Relaxed structures: ZrSn3O8

In ZrSn3O8, one Sn atom in 6 (site 2 of 2) was replaced by Si, Ti or In. All runs used one cell of 24 atoms, in which the atoms and the lattice relaxed.

Si substituting for Sn (site 2 of 2) in ZrSn3O8 (Immm), 1 in 6, relaxed in r2SCAN (VASP):
24
Lattice="0 0 6.3229 -4.72 -4.72 0 4.7436 -4.7436 0" pbc="T T T"
O -1.406 -6.149 0.005
Sn 0.012 -4.732 0.013
O 1.429 -3.314 0.005
O 3.881 -3.881 1.407
O 0.863 -0.863 1.407
Zr -2.36 -2.36 1.525
Sn 2.372 -2.372 1.535
O 0.933 -5.653 1.586
O -0.909 -3.811 1.586
O -1.436 -6.18 3.124
O 1.46 -3.284 3.124
Sn 0.012 -4.732 3.152
O -3.288 -3.288 3.186
O -1.432 -1.432 3.186
Sn 0 0 3.173
O 0.936 -5.656 4.743
O -0.913 -3.807 4.743
Sn -2.36 -2.36 4.775
Zr 2.372 -2.372 4.768
O 3.878 -3.878 4.947
O 0.866 -0.866 4.947
O -3.381 -3.381 6.32
O -1.339 -1.339 6.32
Si 0 0 6.299

Si substituting for Sn (site 2 of 2) in ZrSn3O8 (Immm), 1 in 6, relaxed in PBEsol (VASP):
24
Lattice="0 0 6.3275 -4.7236 -4.7236 0 4.7449 -4.7449 0" pbc="T T T"
Sn 0.011 -4.734 0.015
O -3.383 -3.383 0.006
O -1.34 -1.34 0.006
O 3.882 -3.882 1.407
O 0.862 -0.862 1.407
Zr -2.362 -2.362 1.519
Sn 2.372 -2.372 1.536
O 0.935 -5.658 1.588
O -0.913 -3.81 1.588
O -1.441 -6.186 3.133
O 1.463 -3.282 3.133
Sn 0.011 -4.734 3.153
O -3.286 -3.286 3.179
O -1.437 -1.437 3.179
Sn 0 0 3.178
O 0.934 -5.658 4.747
O -0.913 -3.81 4.747
Sn -2.362 -2.362 4.777
Zr 2.372 -2.372 4.771
O 3.876 -3.876 4.953
O 0.869 -0.869 4.953
O -1.41 -6.155 6.325
O 1.431 -3.313 6.325
Si 0 0 6.304

Ti substituting for Sn (site 2 of 2) in ZrSn3O8 (Immm), 1 in 6, relaxed in r2SCAN (VASP):
24
Lattice="0 0 6.4009 -4.7598 -4.7598 0 4.7863 -4.7863 0" pbc="T T T"
O -1.428 -6.214 0.02
Sn 0.013 -4.773 0.011
O 1.455 -3.332 0.02
O 3.876 -3.876 1.542
O 0.91 -0.91 1.542
O 0.941 -5.701 1.601
O -0.915 -3.845 1.601
Zr -2.38 -2.38 1.569
Sn 2.393 -2.393 1.594
O -1.438 -6.224 3.184
Sn 0.013 -4.773 3.19
O -3.314 -3.314 3.22
O 1.464 -3.322 3.184
O -1.445 -1.445 3.22
Sn 0 0 3.205
O 0.942 -5.702 4.802
O -0.916 -3.844 4.802
Sn -2.38 -2.38 4.809
Zr 2.393 -2.393 4.818
O 3.883 -3.883 4.877
O 0.904 -0.904 4.877
O -3.346 -3.346 6.374
O -1.413 -1.413 6.374
Ti 0 0 6.373

Ti substituting for Sn (site 2 of 2) in ZrSn3O8 (Immm), 1 in 6, relaxed in PBEsol (VASP):
24
Lattice="0 0 6.4015 -4.7603 -4.7603 0 4.785 -4.785 0" pbc="T T T"
O -1.431 -6.216 0.013
Sn 0.012 -4.773 0.013
O 1.456 -3.329 0.013
O 3.877 -3.877 1.534
O 0.908 -0.908 1.534
O 0.943 -5.703 1.602
O -0.918 -3.842 1.602
Zr -2.38 -2.38 1.562
Sn 2.393 -2.393 1.594
O -1.442 -6.227 3.193
Sn 0.012 -4.773 3.189
O -3.312 -3.312 3.213
O 1.466 -3.319 3.193
O -1.449 -1.449 3.213
Sn 0 0 3.206
O 0.941 -5.701 4.803
O -0.916 -3.844 4.803
Sn -2.38 -2.38 4.811
Zr 2.393 -2.393 4.82
O 3.881 -3.881 4.888
O 0.904 -0.904 4.888
O -3.348 -3.348 6.381
O -1.413 -1.413 6.381
Ti 0 0 6.369

In substituting for Sn (site 2 of 2) in ZrSn3O8 (Immm), 1 in 6, relaxed in r2SCAN (VASP):
24
Lattice="0 0 6.4805 -4.8196 -4.8196 0 4.8218 -4.8218 0" pbc="T T T"
O -1.465 -6.287 0.038
Sn 0.001 -4.821 0.015
O 1.467 -3.355 0.038
O 0.928 -5.748 1.626
O -0.926 -3.894 1.626
Zr -2.41 -2.41 1.589
Sn 2.411 -2.411 1.648
O 3.862 -3.862 1.682
O 0.96 -0.96 1.682
O -1.454 -6.276 3.237
Sn 0.001 -4.821 3.236
O 1.457 -3.365 3.237
Sn 0 0 3.241
O -3.346 -3.346 3.255
O -1.474 -1.474 3.255
O 3.864 -3.864 4.774
O 0.958 -0.958 4.774
O 0.929 -5.748 4.863
O -0.926 -3.893 4.863
Sn -2.41 -2.41 4.85
Zr 2.411 -2.411 4.88
O -3.322 -3.322 6.447
O -1.497 -1.497 6.447
In 0 0 6.462

In substituting for Sn (site 2 of 2) in ZrSn3O8 (Immm), 1 in 6, relaxed in PBEsol (VASP):
24
Lattice="0 0 6.4827 -4.8211 -4.8211 0 4.8224 -4.8224 0" pbc="T T T"
O -1.469 -6.291 0.031
Sn 0.001 -4.822 0.017
O 1.47 -3.352 0.031
O 0.931 -5.752 1.627
O -0.929 -3.892 1.627
Zr -2.411 -2.411 1.59
Sn 2.411 -2.411 1.649
O 3.865 -3.865 1.676
O 0.958 -0.958 1.676
O -1.459 -6.281 3.248
Sn 0.001 -4.822 3.236
O 1.46 -3.362 3.248
O -3.343 -3.343 3.249
O -1.478 -1.478 3.249
Sn 0 0 3.243
O 3.862 -3.862 4.778
O 0.96 -0.96 4.778
O 0.928 -5.749 4.865
O -0.926 -3.895 4.865
Sn -2.411 -2.411 4.854
Zr 2.411 -2.411 4.883
O -3.322 -3.322 6.457
O -1.499 -1.499 6.457
In 0 0 6.46
